Monoclinic Hf2TiC3 from first principles

The starting structure is that of HfC (Fm-3m), with 1/3 of the Hf replaced by Ti in one ordered arrangement.

How was it computed?
The geometry is from PBEsol (VASP, 520 eV cutoff) under symmetry constraints. Values from the machine-learned potential SevenNet-l3i5 follow a separate relaxation.

Computing times, on virtual CPUs of a shared server
Method | k-points | One run
PBEsol (VASP) | 6×10×4 | 4 min on 2 CPUs
r2SCAN+rVV10 (VASP) | 6×10×4 | 4 min on 6 CPUs
SevenNet-l3i5 | n/a | under 1 s on 1 CPU
One run is the wall time to compute the 12-atom cell from scratch, at fixed geometry with those k-points, plus any analysis of its bands, orbitals and charges, which differs between methods.

The density of states is a broadened average over interpolated bands, and can be 20% or more from the value at the Fermi level itself. The formation energy's elemental references include diamond-cubic C.

Where are the atoms?
The crystal is monoclinic (P2/m). Its primitive cell in POSCAR format:
Hf2TiC3
1.0
5.5272 0 -0.0026
0 3.1954 0
-0.0036 0 7.816
C Ti Hf
6 2 4
Direct
0.6721 0 0.8269
0.1608 0.5 0.8294
0 0 0.5
0.8392 0.5 0.1706
0.5 0.5 0.5
0.3279 0 0.1731
0.1653 0.5 0.3354
0.8347 0.5 0.6646
0 0 0
0.5 0.5 0
0.3318 0 0.6636
0.6682 0 0.3364

What does the calculation predict?
Formation energy (eV/atom): PBEsol gives −0.946, SevenNet-l3i5 gives −0.924
Bulk modulus (GPa): SevenNet-l3i5 gives 236
Density of states within 0.4 eV of E_F (states/eV per atom): PBEsol gives 0.15

What is known of its stability?
At 0 K, SevenNet-l3i5 finds no imaginary vibration in a supercell of 24 atoms.